Relaxed structures: SiGe

Films of SiGe with (110) faces were cut to different thicknesses. Hydrogen caps every broken bond. The in-plane lattice was held at the bulk's, and all atoms relaxed.

SiGe (F-43m), relaxed in BLYP (VASP):
{"group": "F-43m", "cell": {"a": 5.707}, "sites": [["Ge", "4d", 0.25, 0.25, 0.75], ["Si", "4a", 0, 0, 0]]}

The (110) surface of SiGe (F-43m), 4.0 Å film, hydrogen-capped, relaxed in PBE (GPAW):
8
Lattice="5.6122 0 0 0 3.9684 0 0 0 17.5261" pbc="T T F"
H 0.516 0 6.527
H 3.649 1.984 6.569
Ge 1.42 0 7.805
Si 2.782 1.984 7.799
Si 5.588 0 9.727
Ge 4.226 1.984 9.721
H 0.843 0 10.957
H 3.322 1.984 10.999

The (110) surface of SiGe (F-43m), 4.0 Å film, hydrogen-capped, relaxed in BLYP (VASP):
8
Lattice="5.7066 0 0 0 4.0352 0 0 0 17.5261" pbc="T T F"
H 0.565 0 6.521
H 3.667 2.018 6.564
Ge 1.455 0 7.807
Si 2.82 2.018 7.797
Si 5.674 0 9.729
Ge 4.308 2.018 9.719
H 0.814 0 10.963
H 3.418 2.018 11.005

The (110) surface of SiGe (F-43m), 5.9 Å film, hydrogen-capped, relaxed in PBE (GPAW):
10
Lattice="5.6122 0 0 0 3.9684 0 0 0 19.5047" pbc="T T F"
H 0.513 0 6.525
H 3.653 1.984 6.57
Ge 1.418 0 7.804
Si 2.786 1.984 7.801
Si 5.604 0 9.752
Ge 4.208 1.984 9.752
Ge 1.418 0 11.7
Si 2.786 1.984 11.704
H 3.653 1.984 12.935
H 0.513 0 12.98

The (110) surface of SiGe (F-43m), 5.9 Å film, hydrogen-capped, relaxed in BLYP (VASP):
10
Lattice="5.7066 0 0 0 4.0352 0 0 0 19.5047" pbc="T T F"
H 0.559 0 6.501
H 3.677 2.018 6.551
Ge 1.449 0 7.788
Si 2.827 2.018 7.783
Si 5.694 0 9.752
Ge 4.282 2.018 9.752
Ge 1.449 0 11.717
Si 2.827 2.018 11.722
H 0.559 0 13.004
H 3.677 2.018 12.953

The (110) surface of SiGe (F-43m), 7.9 Å film, hydrogen-capped, relaxed in PBE (GPAW):
12
Lattice="5.6122 0 0 0 3.9684 0 0 0 21.4834" pbc="T T F"
H 0.514 0 6.523
H 3.653 1.984 6.567
Ge 1.419 0 7.803
Si 2.787 1.984 7.799
Si 5.608 0 9.755
Ge 4.208 1.984 9.754
Ge 1.402 0 11.729
Si 2.802 1.984 11.728
Si 5.593 0 13.684
Ge 4.225 1.984 13.68
H 0.847 0 14.917
H 3.32 1.984 14.96

The (110) surface of SiGe (F-43m), 7.9 Å film, hydrogen-capped, relaxed in BLYP (VASP):
12
Lattice="5.7066 0 0 0 4.0352 0 0 0 21.4834" pbc="T T F"
H 0.558 0 6.484
H 3.678 2.018 6.532
Ge 1.451 0 7.771
Si 2.827 2.018 7.764
Si 5.701 0 9.739
Ge 4.279 2.018 9.738
Ge 1.426 0 11.746
Si 2.847 2.018 11.744
Si 5.68 0 13.72
Ge 4.305 2.018 13.713
H 0.825 0 14.951
H 3.411 2.018 14.999

The (110) surface of SiGe (F-43m), 9.9 Å film, hydrogen-capped, relaxed in PBE (GPAW):
14
Lattice="5.6122 0 0 0 3.9684 0 0 0 23.462" pbc="T T F"
H 0.514 0 6.52
H 3.653 1.984 6.565
Ge 1.419 0 7.801
Si 2.787 1.984 7.797
Si 5.608 0 9.753
Ge 4.208 1.984 9.753
Ge 1.401 0 11.731
Si 2.804 1.984 11.731
Si 5.608 0 13.709
Ge 4.208 1.984 13.709
Ge 1.419 0 15.661
Si 2.787 1.984 15.665
H 0.514 0 16.942
H 3.653 1.984 16.897

The (110) surface of SiGe (F-43m), 9.9 Å film, hydrogen-capped, relaxed in BLYP (VASP):
14
Lattice="5.7066 0 0 0 4.0352 0 0 0 23.462" pbc="T T F"
H 0.558 0 6.464
H 3.679 2.018 6.514
Si 2.827 2.018 7.745
Ge 1.451 0 7.751
Si 5.7 0 9.72
Ge 4.28 2.018 9.72
Ge 1.423 0 11.731
Si 2.853 2.018 11.731
Si 5.7 0 13.742
Ge 4.28 2.018 13.742
Ge 1.451 0 15.711
Si 2.827 2.018 15.717
H 3.679 2.018 16.948
H 0.558 0 16.998
